Nb2CoNi (Pmmm)

Nb2CoNi was derived from Mo2CoNi (P2/m; itself made from CoFe by substitution) by replacing Mo by Nb.

Method
The geometry is from PBE (VASP, 450 eV cutoff) under symmetry constraints. Values from the machine-learned potential PET-OMat-S follow a separate relaxation.

Computing times, on virtual CPUs of a shared server
Method | k-points | One run
PBE (VASP) | 14×9×14 | 2.6 min on 1 CPU
r2SCAN (VASP) | 14×9×14 | 8 min on 2 CPUs
PET-OMat-S | n/a | under 1 s on 1 CPU
One run is the wall time to compute the 4-atom cell from scratch, at fixed geometry with those k-points, plus any analysis of its bands, orbitals and charges, which differs between methods.

The density of states is a broadened average over interpolated bands, and can be 20% or more from the value at the Fermi level itself. The properties listed below are for a state with no moment on Co or Ni. The Fermi velocity is from interpolated bands, which at times puts it 10 to 20% too low.

Structure
data_Nb2CoNi
_symmetry_space_group_name_H-M 'Pmmm'
_symmetry_Int_Tables_number 47
_cell_length_a 2.774
_cell_length_b 3.71
_cell_length_c 5.508
_cell_angle_alpha 90
_cell_angle_beta 90
_cell_angle_gamma 90
loop_
_atom_site_label
_atom_site_fract_x
_atom_site_fract_y
_atom_site_fract_z
Co1 0 0 0.5
Ni1 0 0 0
Nb1 0.5 0.5 0.2536

Stability
At 0 K, PET-OMat-S finds no imaginary vibration in a supercell of 64 atoms.

Properties
Formation energy (eV/atom): PBE gives −0.114, PET-OMat-S gives −0.090
Volume per atom (Å³): PBE gives 14.17, PET-OMat-S gives 14.29
Bulk modulus (GPa): PET-OMat-S gives 189
Density of states at E_F (states/eV per atom): PBE gives 1.07
Mean Fermi velocity (10⁵ m/s): PBE gives 3.6

It has no band gap in PBE, and the states at the Fermi level are mainly Nb d, Co d and Ni d.